Relaxed structures: BaCdAs2O7

Biaxial strain was applied to BaCdAs2O7 in the (001) plane. Positive strain is tensile. Indices refer to the conventional cell of the ordered crystal (P-1). The atoms and the rest of the lattice relaxed, so that the only stress is the imposed one.

BaCdAs2O7 (P-1), relaxed in PBEsol (GPAW):
{"group": "P-1", "cell": {"a": 5.822, "b": 7.325, "c": 7.725, "alpha": 100.14, "beta": 90.72, "gamma": 97.78}, "sites": [["As", "2i", 0.1829, 0.2224, 0.1832], ["As", "2i", 0.2097, 0.331, 0.6015], ["Ba", "2i", 0.3034, 0.7248, 0.069], ["Cd", "2i", 0.3147, 0.8332, 0.602], ["O", "2i", 0.0636, 0.7743, 0.3737], ["O", "2i", 0.0855, 0.9038, 0.8273], ["O", "2i", 0.2124, 0.3542, 0.0238], ["O", "2i", 0.215, 0.3883, 0.385], ["O", "2i", 0.2874, 0.5464, 0.7229], ["O", "2i", 0.406, 0.0935, 0.1814], ["O", "2i", 0.4106, 0.1798, 0.61]]}

BaCdAs2O7 (P-1), -1.5% biaxial strain in the (001) plane, relaxed in PBEsol (GPAW):
{"group": "P-1", "cell": {"a": 5.733, "b": 7.215, "c": 7.834, "alpha": 100.03, "beta": 90.49, "gamma": 97.75}, "sites": [["As", "2i", 0.1838, 0.2242, 0.1874], ["As", "2i", 0.2086, 0.3304, 0.6017], ["Ba", "2i", 0.3012, 0.7278, 0.0667], ["Cd", "2i", 0.3128, 0.8354, 0.6009], ["O", "2i", 0.067, 0.7786, 0.3729], ["O", "2i", 0.0847, 0.9095, 0.8254], ["O", "2i", 0.2109, 0.3571, 0.0293], ["O", "2i", 0.2135, 0.3893, 0.388], ["O", "2i", 0.2848, 0.5478, 0.723], ["O", "2i", 0.4121, 0.0954, 0.1824], ["O", "2i", 0.4137, 0.1788, 0.6105]]}

BaCdAs2O7 (P-1), +1.5% biaxial strain in the (001) plane, relaxed in PBEsol (GPAW):
{"group": "P-1", "cell": {"a": 5.908, "b": 7.435, "c": 7.632, "alpha": 100.38, "beta": 90.79, "gamma": 97.76}, "sites": [["As", "2i", 0.1835, 0.2215, 0.1798], ["As", "2i", 0.2109, 0.3318, 0.6014], ["Ba", "2i", 0.3038, 0.7228, 0.0712], ["Cd", "2i", 0.3157, 0.8287, 0.6032], ["O", "2i", 0.0599, 0.7706, 0.3751], ["O", "2i", 0.0841, 0.8982, 0.8286], ["O", "2i", 0.2157, 0.3518, 0.0192], ["O", "2i", 0.2178, 0.3879, 0.3826], ["O", "2i", 0.2873, 0.5456, 0.7233], ["O", "2i", 0.4017, 0.0923, 0.1806], ["O", "2i", 0.4093, 0.1825, 0.6098]]}

BaCdAs2O7 (P-1), +3% biaxial strain in the (001) plane, relaxed in PBEsol (GPAW):
{"group": "P-1", "cell": {"a": 5.996, "b": 7.545, "c": 7.557, "alpha": 100.77, "beta": 90.75, "gamma": 97.76}, "sites": [["As", "2i", 0.1849, 0.2218, 0.177], ["As", "2i", 0.2126, 0.3335, 0.6015], ["Ba", "2i", 0.3034, 0.7223, 0.0741], ["Cd", "2i", 0.3154, 0.8182, 0.6043], ["O", "2i", 0.0553, 0.7673, 0.377], ["O", "2i", 0.0814, 0.8921, 0.8293], ["O", "2i", 0.22, 0.3502, 0.0156], ["O", "2i", 0.2213, 0.3889, 0.3811], ["O", "2i", 0.285, 0.546, 0.7248], ["O", "2i", 0.3985, 0.0927, 0.1803], ["O", "2i", 0.4112, 0.1892, 0.6101]]}

BaCdAs2O7 (P-1), +3% biaxial strain in the (001) plane, other dimensions held, relaxed in PBEsol (GPAW):
{"group": "P-1", "cell": {"a": 5.996, "b": 7.545, "c": 7.734, "alpha": 100.47, "beta": 90.75, "gamma": 97.76}, "sites": [["As", "2i", 0.1877, 0.227, 0.185], ["As", "2i", 0.2132, 0.3333, 0.6017], ["Ba", "2i", 0.3007, 0.7254, 0.0712], ["Cd", "2i", 0.3142, 0.8149, 0.6018], ["O", "2i", 0.0553, 0.7674, 0.3774], ["O", "2i", 0.0784, 0.8879, 0.823], ["O", "2i", 0.2224, 0.3558, 0.027], ["O", "2i", 0.2244, 0.3903, 0.3863], ["O", "2i", 0.2821, 0.5447, 0.7243], ["O", "2i", 0.4005, 0.0959, 0.185], ["O", "2i", 0.4134, 0.1905, 0.611]]}
